Au3Cu3Sn5Sb (P3m1)

Au3Cu3Sn5Sb was derived from Au3Cu3Sn5Bi (P3m1; itself made from SnCu by substitution) by replacing Bi by Sb.

Structure relaxed by r2SCAN in the program VASP. Relaxed separately: PBEsol (VASP) and the machine-learned potential MACE-MPA-0.

Computing times, on virtual CPUs of a shared Intel Xeon server
Method | k-points | One run
r2SCAN (VASP) | 9×9×2 | not given
r2SCAN (GPAW) | 9×9×2 | 3.2 min on 8 CPUs
PBEsol (VASP) | 9×9×2 | not given
LAK (VASP) | 9×9×2 | not given
MACE-MPA-0 | n/a | under 1 s on 1 CPU
One run is the wall time to compute the 12-atom cell from scratch, at fixed geometry with those k-points, plus any analysis of its bands, orbitals and charges, which differs between methods.

The density of states is a broadened average over interpolated bands, and can be 20% or more from the value at the Fermi level itself.

data_Au3Cu3Sn5Sb
_symmetry_space_group_name_H-M 'P3m1'
_symmetry_Int_Tables_number 156
_cell_length_a 4.265
_cell_length_b 4.265
_cell_length_c 15.933
_cell_angle_alpha 90
_cell_angle_beta 90
_cell_angle_gamma 120
loop_
_atom_site_label
_atom_site_fract_x
_atom_site_fract_y
_atom_site_fract_z
Cu1 0.3333 0.6667 0.0117
Cu2 0.3333 0.6667 0.1663
Cu3 0.3333 0.6667 0.3211
Sn1 0.6667 0.3333 0.0873
Sn2 0.6667 0.3333 0.3988
Sn3 0 0 0.5779
Sn4 0.6667 0.3333 0.7564
Sn5 0 0 0.936
Au1 0.3333 0.6667 0.4866
Au2 0.3333 0.6667 0.6669
Au3 0.3333 0.6667 0.847
Sb1 0 0 0.2439

Property | Method and value
Formation energy (eV/atom) | r2SCAN gives −0.067, PBEsol gives −0.136, MACE-MPA-0 gives −0.102
Volume per atom (Å³) | r2SCAN gives 20.91, PBEsol gives 20.49, MACE-MPA-0 gives 21.75
Bulk modulus (GPa) | MACE-MPA-0 gives 69
Density of states within 0.4 eV of E_F (states/eV per atom) | r2SCAN gives 0.35, PBEsol gives 0.36

It has no band gap in r2SCAN.

At 0 K, MACE-MPA-0 finds no imaginary vibration in a supercell of 48 atoms.